Relaxed structures: HgZnTe2

The amount of P in HgZnTe2 was varied, by putting it in place of one Te atom (next to 1 Hg and 3 Zn) in cells of 32 and 8 atoms. In each cell the atoms and the lattice relaxed.

HgZnTe2 (P63mc), relaxed in PBE+D3 (SIESTA):
{"group": "P6_3mc", "cell": {"a": 4.453, "c": 14.546}, "sites": [["Hg", "2b", "1/3", "2/3", 0.252], ["Te", "2a", 0, 0, 0.1795], ["Te", "2b", "1/3", "2/3", 0.4449], ["Zn", "2a", 0, 0, 0.4987]]}

P substituting for Te (next to 1 Hg and 3 Zn) in HgZnTe2 (P63mc), 6.25% P, relaxed in r2SCAN (VASP):
{"group": "P3m1", "cell": {"a": 8.824, "c": 14.745}, "sites": [["Hg", "1a", 0, 0, 0.7858], ["Hg", "1b", "1/3", "2/3", 0.2547], ["Hg", "3d", 0.0058, 0.5029, 0.7545], ["Hg", "3d", 0.3317, 0.1659, 0.2527], ["P", "1a", 0, 0, 0.9516], ["Te", "1b", "1/3", "2/3", 0.4458], ["Te", "1c", "2/3", "1/3", 0.1738], ["Te", "1c", "2/3", "1/3", 0.6778], ["Te", "3d", 0.0039, 0.5019, 0.9443], ["Te", "3d", 0.1602, 0.3204, 0.6794], ["Te", "3d", 0.1669, 0.3339, 0.1734], ["Te", "3d", 0.3335, 0.1667, 0.4432], ["Zn", "1c", "2/3", "1/3", 0.4998], ["Zn", "1c", "2/3", "1/3", 0.9914], ["Zn", "3d", 0.1502, 0.3005, 0.9913], ["Zn", "3d", 0.1658, 0.3316, 0.5011]]}

P substituting for Te (next to 1 Hg and 3 Zn) in HgZnTe2 (P63mc), 6.25% P, relaxed in PBEsol (VASP):
{"group": "P3m1", "cell": {"a": 8.756, "c": 14.604}, "sites": [["Hg", "1a", 0, 0, 0.7848], ["Hg", "1b", "1/3", "2/3", 0.255], ["Hg", "3d", 0.0061, 0.503, 0.7543], ["Hg", "3d", 0.3317, 0.1658, 0.2523], ["P", "1a", 0, 0, 0.9516], ["Te", "1b", "1/3", "2/3", 0.4461], ["Te", "1c", "2/3", "1/3", 0.1738], ["Te", "1c", "2/3", "1/3", 0.6786], ["Te", "3d", 0.0045, 0.5023, 0.9448], ["Te", "3d", 0.1599, 0.3197, 0.6796], ["Te", "3d", 0.1672, 0.3344, 0.1734], ["Te", "3d", 0.3338, 0.1669, 0.4431], ["Zn", "1c", "2/3", "1/3", 0.5003], ["Zn", "1c", "2/3", "1/3", 0.9915], ["Zn", "3d", 0.1507, 0.3014, 0.9914], ["Zn", "3d", 0.1656, 0.3313, 0.5006]]}

P substituting for Te (next to 1 Hg and 3 Zn) in HgZnTe2 (P63mc), 6.25% P, relaxed in PBE+D3 (SIESTA):
{"group": "P3m1", "cell": {"a": 8.776, "c": 14.58}, "sites": [["Hg", "1a", 0, 0, 0.7842], ["Hg", "1b", "1/3", "2/3", 0.2517], ["Hg", "3d", 0.0059, 0.5029, 0.754], ["Hg", "3d", 0.3329, 0.1664, 0.2516], ["P", "1a", 0, 0, 0.9511], ["Te", "1b", "1/3", "2/3", 0.4444], ["Te", "1c", "2/3", "1/3", 0.1739], ["Te", "1c", "2/3", "1/3", 0.68], ["Te", "3d", 0.0054, 0.5027, 0.9448], ["Te", "3d", 0.1601, 0.3203, 0.6805], ["Te", "3d", 0.1665, 0.3331, 0.1744], ["Te", "3d", 0.3339, 0.167, 0.4429], ["Zn", "1c", "2/3", "1/3", 0.501], ["Zn", "1c", "2/3", "1/3", 0.991], ["Zn", "3d", 0.1499, 0.2999, 0.9917], ["Zn", "3d", 0.1658, 0.3317, 0.501]]}

P substituting for Te (next to 1 Hg and 3 Zn) in HgZnTe2 (P63mc), 25% P, relaxed in r2SCAN (VASP):
8
Lattice="4.2095 0 0 -2.1048 3.6456 0 0 0 15.0173" pbc="T T T"
Te 0 0 2.439
Hg 0 2.43 3.838
Te 0 2.43 6.619
Zn 0 0 7.592
Te 0 0 10.198
Hg 2.105 1.215 11.802
P 2.105 1.215 14.232
Zn 0 0 14.612

P substituting for Te (next to 1 Hg and 3 Zn) in HgZnTe2 (P63mc), 25% P, relaxed in PBEsol (VASP):
8
Lattice="4.1803 0 0 -2.0901 3.6202 0 0 0 14.8256" pbc="T T T"
Te 0 0 2.386
Hg 0 2.413 3.771
Te 0 2.413 6.534
Zn 0 0 7.501
Te 0 0 10.092
Hg 2.09 1.207 11.647
P 2.09 1.207 14.074
Zn 0 0 14.416

P substituting for Te (next to 1 Hg and 3 Zn) in HgZnTe2 (P63mc), 25% P, relaxed in PBE (ABINIT):
8
Lattice="4.2603 0 0 -2.1302 3.6896 0 0 0 15.1465" pbc="T T T"
Te 0 0 2.461
Hg 0 2.46 3.863
Te 0 2.46 6.679
Zn 0 0 7.661
Te 0 0 10.299
Hg 2.13 1.23 11.902
P 2.13 1.23 14.353
Zn 0 0 14.727

P substituting for Te (next to 1 Hg and 3 Zn) in HgZnTe2 (P63mc), 25% P, relaxed in PBE+D3 (SIESTA):
8
Lattice="4.1766 0 0 -2.0883 3.617 0 0 0 14.8797" pbc="T T T"
Te 0 0 2.395
Hg 0 2.411 3.78
Te 0 2.411 6.534
Zn 0 0 7.548
Te 0 0 10.134
Hg 2.088 1.206 11.688
P 2.088 1.206 14.109
Zn 0 0 14.491
